Relaxed structures: HgHI

In HgHI, every I atom was replaced by Cl or Br. Each began in the structure of HgHI, and the atoms and the lattice relaxed within its symmetry.

HgHI (P1), relaxed in HSE06+D3(BJ) (our DFT code):
6
Lattice="4.2466 0.0027 -0.0321 2.1237 3.6744 -0.0261 0.0137 0.0057 10.8981" pbc="T T T"
Hg 6.264 3.649 2.525
I 2.092 1.222 4.228
H 0.323 0.147 6.584
H 6.056 3.567 6.816
I 2.142 1.24 9.191
Hg 0.099 0.046 10.875

HgHI (P1), relaxed in optB88-vdW (SIESTA):
6
Lattice="4.2424 0.0028 -0.1276 2.122 3.6552 -0.1216 -0.2211 -0.1266 11.159" pbc="T T T"
Hg 0.44 0.248 0.092
Hg 5.861 3.409 2.278
I 1.881 1.097 4.221
H 0.186 0.014 6.73
H 5.867 3.493 6.811
I 2.078 1.196 9.386

HgHCl (P1), relaxed in r2SCAN+D3(BJ) (our DFT code):
6
Lattice="3.831 0.0502 -0.0437 1.9569 3.3877 -0.0729 -0.0144 -0.1113 10.6893" pbc="T T T"
Hg 0.221 0.305 0.017
Hg 1.774 3.03 2.42
Cl 1.822 1.056 3.999
H 0.265 0.166 6.488
H 5.506 3.154 6.599
Cl 1.922 1.146 9.122

HgHCl (P1), relaxed in HSE06+D3(BJ) (our DFT code):
6
Lattice="3.8375 0.0399 -0.0407 1.9513 3.3822 -0.0641 -0.0089 -0.0895 10.5033" pbc="T T T"
Hg 1.791 3.052 2.416
Cl 1.848 1.054 3.958
H 0.308 0.165 6.433
H 5.487 3.173 6.439
Cl 1.917 1.151 8.94
Hg 0.16 0.2 10.486

HgHCl (P1), relaxed in optB88-vdW (SIESTA):
6
Lattice="3.7798 0.0988 -0.0723 1.9718 3.4168 -0.1322 -0.0867 -0.259 10.5236" pbc="T T T"
Hg 0.258 0.396 0.014
Hg 1.728 2.938 2.325
Cl 1.718 0.975 3.985
H 0.266 0.074 6.4
H 5.443 3.103 6.392
Cl 1.856 1.13 8.874

HgHBr (P1), relaxed in rVV10 (our DFT code):
6
Lattice="4.0888 0.0037 -0.0146 2.0458 3.5372 -0.0108 0.0602 0.028 10.6881" pbc="T T T"
Hg 4.079 0.016 2.576
Br 2.04 1.187 4.213
H 0.37 0.191 6.503
H 5.847 3.427 6.669
Br 2.085 1.204 8.97
Hg 4.144 0.032 10.594

HgHBr (P1), relaxed in HSE06+D3(BJ) (our DFT code):
6
Lattice="3.993 0.0108 -0.0415 2.0041 3.4474 -0.0368 -0.0132 -0.0114 10.834" pbc="T T T"
Hg 5.787 3.367 2.476
Br 1.927 1.123 4.129
H 0.306 0.128 6.539
H 5.667 3.346 6.764
Br 2.019 1.165 9.195
Hg 0.18 0.094 10.825

HgHBr (P1), relaxed in optB88-vdW (SIESTA):
6
Lattice="3.9093 0.0913 -0.0696 2.0303 3.5158 -0.124 -0.0801 -0.2439 10.9119" pbc="T T T"
Hg 0.285 0.41 0.062
Hg 1.781 3.027 2.372
Br 1.798 0.992 4.139
H 0.23 -0.005 6.515
H 5.609 3.311 6.777
Br 1.956 1.174 9.201

HgHBr (P1), held on the lattice of HgHI, relaxed in rVV10 (our DFT code):
6
Lattice="4.384 0.0036 -0.0194 2.1931 3.7921 -0.0159 0.0471 0.0175 10.8462" pbc="T T T"
Hg 6.43 3.723 2.574
Br 2.12 1.224 4.054
H 0.399 0.204 6.607
H 6.3 3.735 6.755
Br 2.255 1.285 9.316
Hg 0.146 0.062 10.782

HgHBr (P1), held on the lattice of HgHI, relaxed in r2SCAN+D3(BJ) (our DFT code):
6
Lattice="4.3081 0.002 -0.0274 2.1538 3.7296 -0.0237 0.0286 0.0069 11.313" pbc="T T T"
Hg 0.506 0.045 0.127
Hg 3.784 0.04 2.496
Br 1.982 1.215 4.016
H 0.372 0.105 6.945
H 6.117 3.666 6.99
Br 2.333 1.215 9.912

HgHBr (P1), held on the lattice of HgHI, relaxed in HSE06+D3(BJ) (our DFT code):
6
Lattice="4.2441 0.0019 -0.0234 2.1217 3.6731 -0.0197 0.0359 0.0117 10.9067" pbc="T T T"
Hg 0.402 0.043 0.043
Hg 5.943 3.659 2.476
Br 1.994 1.207 3.994
H 0.372 0.134 6.65
H 6.042 3.609 6.784
Br 2.259 1.225 9.439

HgHBr (P1), held on the lattice of HgHI, relaxed in optB88-vdW (SIESTA):
6
Lattice="4.2243 0.0151 -0.1232 2.1231 3.6794 -0.1272 -0.2099 -0.1525 11.139" pbc="T T T"
Hg 0.435 0.264 0.092
Hg 5.863 3.396 2.272
Br 1.868 1.087 3.983
H 0.198 0.06 6.74
H 5.871 3.489 6.776
Br 2.064 1.187 9.598
